Relaxed structures: YSc4AlN6

One point defect at a time was put into YSc4AlN6: N vacancy (next to 6 Sc); Sc vacancy (site 2 of 4). The perfect cell has 24 atoms. Its lattice was held, and the atoms relaxed.

YSc4AlN6 (Pm), relaxed in r2SCAN:
{"group": "Pm", "cell": {"a": 4.55, "b": 4.556, "c": 7.073, "beta": 108.76}, "sites": [["Al", "1a", 0.6657, 0, 0.3312], ["N", "1a", 0.1609, 0, 0.3219], ["N", "1a", 0.5137, 0, 0.0274], ["N", "1a", 0.8198, 0, 0.6395], ["N", "1b", 0.333, 0.5, 0.6661], ["N", "1b", 0.6663, 0.5, 0.3327], ["N", "1b", 0.9996, 0.5, 0.9992], ["Sc", "1a", 0.006, 0, 0.012], ["Sc", "1b", 0.1655, 0.5, 0.331], ["Sc", "1b", 0.5057, 0.5, 0.0114], ["Sc", "1b", 0.8297, 0.5, 0.6594], ["Y", "1a", 0.334, 0, 0.668]]}

YSc4AlN6 (started in Pm), relaxed in PBEsol (doubtful: it relaxed to a cell whose proportions differ from the given one's by over 8%):
{"group": "Amm2", "cell": {"a": 4.524, "b": 4.52, "c": 13.328}, "sites": [["Al", "2a", 0, 0, 0.6656], ["N", "2a", 0, 0, 0.161], ["N", "2a", 0, 0, 0.5125], ["N", "2a", 0, 0, 0.8215], ["N", "2b", 0.5, 0, 0.333], ["N", "2b", 0.5, 0, 0.6665], ["N", "2b", 0.5, 0, 0.9997], ["Sc", "2a", 0, 0, 0.0051], ["Sc", "2b", 0.5, 0, 0.1654], ["Sc", "2b", 0.5, 0, 0.5054], ["Sc", "2b", 0.5, 0, 0.8302], ["Y", "2a", 0, 0, 0.3341]]}

YSc4AlN6 (Pm), relaxed in r2SCAN+D3(BJ):
{"group": "Pm", "cell": {"a": 4.532, "b": 4.537, "c": 7.048, "beta": 108.75}, "sites": [["Al", "1a", 0.6652, 0, 0.3313], ["N", "1a", 0.1614, 0, 0.322], ["N", "1a", 0.5136, 0, 0.0272], ["N", "1a", 0.8202, 0, 0.6403], ["N", "1b", 0.3332, 0.5, 0.6663], ["N", "1b", 0.6665, 0.5, 0.3328], ["N", "1b", 0.9994, 0.5, 0.9989], ["Sc", "1a", 0.0056, 0, 0.0112], ["Sc", "1b", 0.1655, 0.5, 0.331], ["Sc", "1b", 0.5056, 0.5, 0.0111], ["Sc", "1b", 0.8298, 0.5, 0.6597], ["Y", "1a", 0.3341, 0, 0.6682]]}

A neutral N vacancy (next to 6 Sc) in YSc4AlN6 (Pm), 24-atom cell, relaxed in r2SCAN:
23
Lattice="-4.5558 4.5498 0 4.5558 4.5498 0 0 -2.2749 -6.6976" pbc="T T T"
N 2.278 2.274 -6.696
Sc 2.278 0.065 -6.627
Sc 0.073 2.282 -6.638
Sc 4.482 2.282 -6.638
Sc 2.278 4.474 -6.63
N -0.001 -0.023 -6.51
N 0.001 4.527 -6.51
Al -0.025 0.138 -4.489
N -0.017 2.151 -4.548
Sc 2.278 2.283 -4.453
N -2.278 4.535 -4.476
N 2.278 4.554 -4.476
Al 0.025 4.688 -4.489
N 0.017 6.701 -4.548
Sc -2.278 2.276 -4.418
N -0.003 0.001 -2.38
Sc -2.278 4.554 -2.363
N 0.003 4.55 -2.38
Sc 2.278 4.542 -2.295
N -2.278 2.291 -2.244
Y 0.002 2.282 -2.211
N 2.278 2.265 -2.23
Y -0.002 6.832 -2.211

A neutral N vacancy (next to 6 Sc) in YSc4AlN6 (Pm), 24-atom cell, relaxed in PBEsol (doubtful: it relaxed to a cell whose proportions differ from the given one's by over 8%):
23
Lattice="-4.5245 4.5201 0 4.5245 4.5201 0 0 -2.2601 -6.6641" pbc="T T T"
Sc 2.262 0.069 -6.601
Sc 0.072 2.261 -6.616
Sc 4.453 2.261 -6.616
Sc 2.262 4.451 -6.601
N -0.001 -0.001 -6.489
N 0.001 4.519 -6.489
Al -0.009 0.003 -4.464
N -0.016 2.257 -4.524
N -2.262 4.511 -4.452
Al 0.009 4.523 -4.464
N 2.262 4.528 -4.453
N 0.016 6.777 -4.524
Sc -2.262 2.249 -4.398
Sc 2.262 2.271 -4.432
N 0.002 0 -2.344
Sc -2.262 4.525 -2.343
N -0.002 4.52 -2.344
Sc 2.262 4.515 -2.277
N 2.262 2.248 -2.22
N -2.262 2.271 -2.236
Y 0.002 2.26 -2.202
Y -0.002 6.781 -2.202
N 2.262 4.521 0

A neutral N vacancy (next to 6 Sc) in YSc4AlN6 (Pm), 24-atom cell, relaxed in r2SCAN+D3(BJ):
23
Lattice="-4.537 4.5318 0 4.537 4.5318 0 0 -2.2659 -6.674" pbc="T T T"
Sc 2.269 0.062 -6.607
Sc 0.07 2.272 -6.621
Sc 4.467 2.272 -6.621
Sc 2.269 4.46 -6.609
N -0.001 -0.021 -6.488
N 0.001 4.511 -6.488
Al -0.022 0.127 -4.473
N -0.017 2.151 -4.532
N -2.269 4.517 -4.459
N 2.269 4.536 -4.46
Al 0.022 4.659 -4.473
N 0.017 6.683 -4.532
Sc -2.269 2.267 -4.405
Sc 2.269 2.275 -4.439
N -0.001 0.001 -2.366
N 0.001 4.532 -2.366
Sc -2.269 4.536 -2.348
Sc 2.269 4.525 -2.284
N -2.269 2.282 -2.234
Y 0.002 2.273 -2.203
N 2.269 2.255 -2.22
Y -0.002 6.804 -2.203
N 2.269 4.531 -0.001

A neutral Sc vacancy (site 2 of 4) in YSc4AlN6 (Pm), 24-atom cell, spin-polarized, relaxed in r2SCAN:
23
Lattice="-4.5558 4.5498 0 4.5558 4.5498 0 0 -2.2749 -6.6976" pbc="T T T"
Sc -0.006 2.264 -6.612
Sc -2.278 4.552 -6.613
Sc 0.006 6.813 -6.612
N 0.109 0.026 -6.458
N -0.109 4.576 -6.458
Sc -2.278 2.216 -4.552
Al -0.107 -0.133 -4.505
Sc 2.278 2.294 -4.496
N 0.019 2.396 -4.533
Al 0.107 4.417 -4.505
N -2.278 4.579 -4.46
N -0.019 6.946 -4.533
N 2.278 4.535 -4.4
N -2.278 2.277 -2.46
N -0.015 0.002 -2.371
N 0.015 4.552 -2.371
N 2.278 2.276 -2.267
Sc -2.278 4.542 -2.304
Y -0.057 2.271 -2.163
Sc 2.278 4.563 -2.222
Y 0.057 6.82 -2.163
N -2.278 4.69 -0.052
N 2.278 4.422 -0.03

A neutral Sc vacancy (site 2 of 4) in YSc4AlN6 (Pm), 24-atom cell, spin-polarized, relaxed in PBEsol (doubtful):
23
Lattice="-4.5245 4.5201 0 4.5245 4.5201 0 0 -2.2601 -6.6641" pbc="T T T"
Sc 0 2.262 -6.593
Sc -2.262 4.52 -6.587
Sc 0 6.782 -6.593
N 0.114 0.004 -6.445
N -0.114 4.524 -6.445
Al -0.07 -0.017 -4.48
Sc -2.262 2.179 -4.534
N 0.011 2.27 -4.509
Sc 2.262 2.311 -4.476
Al 0.07 4.503 -4.48
N -0.011 6.79 -4.509
N -2.262 4.541 -4.437
N 2.262 4.498 -4.364
N -2.262 2.266 -2.45
N -0.008 0.002 -2.332
N 2.262 2.263 -2.261
Sc -2.262 4.513 -2.289
N 0.008 4.523 -2.332
Sc 2.262 4.534 -2.217
Y -0.056 2.263 -2.148
Y 0.056 6.783 -2.148
N -2.262 4.653 -0.05
N 2.262 4.393 -0.026

A neutral Sc vacancy (site 2 of 4) in YSc4AlN6 (Pm), 24-atom cell, spin-polarized, relaxed in r2SCAN+D3(BJ):
23
Lattice="-4.537 4.5318 0 4.537 4.5318 0 0 -2.2659 -6.674" pbc="T T T"
Sc -0.005 2.256 -6.591
Sc -2.269 4.534 -6.592
Sc 0.005 6.788 -6.591
N 0.106 0.025 -6.436
N -0.106 4.557 -6.436
Al -0.093 -0.127 -4.485
Sc -2.269 2.203 -4.537
Sc 2.269 2.288 -4.481
N 0.018 2.383 -4.515
Al 0.093 4.404 -4.485
N -0.018 6.915 -4.515
N 2.269 4.518 -4.389
N -2.269 4.56 -4.445
N -0.013 0.002 -2.364
N -2.269 2.265 -2.448
N 0.013 4.534 -2.364
N 2.269 2.268 -2.258
Sc -2.269 4.522 -2.294
Y -0.057 2.261 -2.152
Sc 2.269 4.545 -2.215
Y 0.057 6.793 -2.152
N -2.269 4.667 -0.055
N 2.269 4.41 -0.032
